Relaxed structures: Mn3FeB4

In Mn3FeB4, a fraction x of the Mn atoms was replaced by Re. Every composition used one cell of 8 atoms with 3 of these sites, and the atoms and the lattice relaxed.

Mn3FeB4 (Pm), spin-polarized, relaxed in BEEF-vdW (VASP):
{"group": "Pm", "cell": {"a": 4.098, "b": 2.968, "c": 5.46, "beta": 90.02}, "sites": [["B", "1a", 0.2387, 0, 0.6431], ["B", "1a", 0.5076, 0, 0.1414], ["B", "1b", 0.0072, 0.5, 0.71], ["B", "1b", 0.7376, 0.5, 0.2102], ["Fe", "1b", 0.2433, 0.5, 0.3513], ["Mn", "1a", 0.0004, 0, 0.0003], ["Mn", "1a", 0.7447, 0, 0.4998], ["Mn", "1b", 0.5017, 0.5, 0.8514]]}

Mn2ReFeB4 (Pm), spin-polarized, relaxed in PBEsol (our DFT code):
{"group": "Pm", "cell": {"a": 4.159, "b": 2.974, "c": 5.516, "beta": 90.53}, "sites": [["B", "1a", 0.247, 0, 0.6334], ["B", "1a", 0.5002, 0, 0.1484], ["B", "1b", 0.0127, 0.5, 0.697], ["B", "1b", 0.7249, 0.5, 0.2215], ["Fe", "1b", 0.2457, 0.5, 0.3625], ["Mn", "1a", 0.7436, 0, 0.501], ["Mn", "1b", 0.5058, 0.5, 0.8475], ["Re", "1a", 0.0012, 0, 0.9962]]}

Mn2ReFeB4 (Pm), spin-polarized, relaxed in BEEF-vdW (VASP):
{"group": "Pm", "cell": {"a": 4.201, "b": 2.99, "c": 5.622, "beta": 90.41}, "sites": [["B", "1a", 0.2446, 0, 0.6358], ["B", "1a", 0.5024, 0, 0.1473], ["B", "1b", 0.013, 0.5, 0.6985], ["B", "1b", 0.7243, 0.5, 0.2189], ["Fe", "1b", 0.2443, 0.5, 0.3634], ["Mn", "1a", 0.7419, 0, 0.5007], ["Mn", "1b", 0.507, 0.5, 0.8471], ["Re", "1a", 0.0036, 0, 0.9959]]}

Mn2ReFeB4 (Pm), spin-polarized, relaxed in HSE06 (our DFT code):
{"group": "Pm", "cell": {"a": 4.265, "b": 2.978, "c": 5.784, "beta": 91.01}, "sites": [["B", "1a", 0.2316, 0, 0.3561], ["B", "1a", 0.5031, 0, 0.8556], ["B", "1b", 0.0129, 0.5, 0.2918], ["B", "1b", 0.7246, 0.5, 0.7944], ["Fe", "1b", 0.2512, 0.5, 0.637], ["Mn", "1a", 0.7441, 0, 0.5064], ["Mn", "1b", 0.507, 0.5, 0.1532], ["Re", "1a", 0.0068, 0, 0.9978]]}

MnRe2FeB4 (Pm), spin-polarized, relaxed in PBEsol (our DFT code):
{"group": "Pm", "cell": {"a": 4.286, "b": 2.972, "c": 5.613, "beta": 90.42}, "sites": [["B", "1a", 0.2566, 0, 0.363], ["B", "1a", 0.4864, 0, 0.859], ["B", "1b", 0.0393, 0.5, 0.2955], ["B", "1b", 0.7047, 0.5, 0.7925], ["Fe", "1b", 0.2487, 0.5, 0.6417], ["Mn", "1b", 0.4999, 0.5, 0.1405], ["Re", "1a", 0.7481, 0, 0.4983], ["Re", "1a", 0.9975, 0, 0.002]]}

MnRe2FeB4 (Pm), spin-polarized, relaxed in HSE06 (our DFT code) (doubtful):
{"group": "Pm", "cell": {"a": 4.288, "b": 3.037, "c": 5.797, "beta": 90.01}, "sites": [["B", "1a", 0.2334, 0, 0.3587], ["B", "1a", 0.511, 0, 0.8567], ["B", "1b", 0.0102, 0.5, 0.293], ["B", "1b", 0.7345, 0.5, 0.7912], ["Fe", "1b", 0.246, 0.5, 0.6439], ["Mn", "1b", 0.4996, 0.5, 0.1469], ["Re", "1a", 0.0108, 0, 0.0011], ["Re", "1a", 0.7357, 0, 0.501]]}

Re3FeB4 (Pm), spin-polarized, relaxed in PBEsol (our DFT code):
{"group": "Pm", "cell": {"a": 4.329, "b": 2.94, "c": 5.906, "beta": 91.53}, "sites": [["B", "1a", 0.2425, 0, 0.3676], ["B", "1a", 0.4881, 0, 0.8463], ["B", "1b", 0.0234, 0.5, 0.2968], ["B", "1b", 0.7053, 0.5, 0.7944], ["Fe", "1b", 0.2493, 0.5, 0.6359], ["Re", "1a", 0.0099, 0, 0.9884], ["Re", "1a", 0.7512, 0, 0.5156], ["Re", "1b", 0.5115, 0.5, 0.1473]]}

Re3FeB4 (Pm), spin-polarized, relaxed in BEEF-vdW (VASP) (doubtful):
{"group": "Pm", "cell": {"a": 4.377, "b": 2.965, "c": 5.983, "beta": 90.25}, "sites": [["B", "1a", 0.2359, 0, 0.3654], ["B", "1a", 0.4985, 0, 0.8481], ["B", "1b", 0.023, 0.5, 0.2969], ["B", "1b", 0.7156, 0.5, 0.7933], ["Fe", "1b", 0.242, 0.5, 0.6391], ["Re", "1a", 0.0127, 0, 0.9929], ["Re", "1a", 0.7431, 0, 0.5112], ["Re", "1b", 0.5104, 0.5, 0.1454]]}

Re3FeB4 (Pm), spin-polarized, relaxed in HSE06 (our DFT code):
{"group": "Pm", "cell": {"a": 4.378, "b": 2.97, "c": 5.926, "beta": 91.44}, "sites": [["B", "1a", 0.2304, 0, 0.6424], ["B", "1a", 0.5119, 0, 0.1439], ["B", "1b", 0.015, 0.5, 0.7091], ["B", "1b", 0.7259, 0.5, 0.204], ["Fe", "1b", 0.2313, 0.5, 0.3599], ["Re", "1a", 0.0196, 0, 0.0061], ["Re", "1a", 0.7385, 0, 0.4881], ["Re", "1b", 0.5085, 0.5, 0.8541]]}
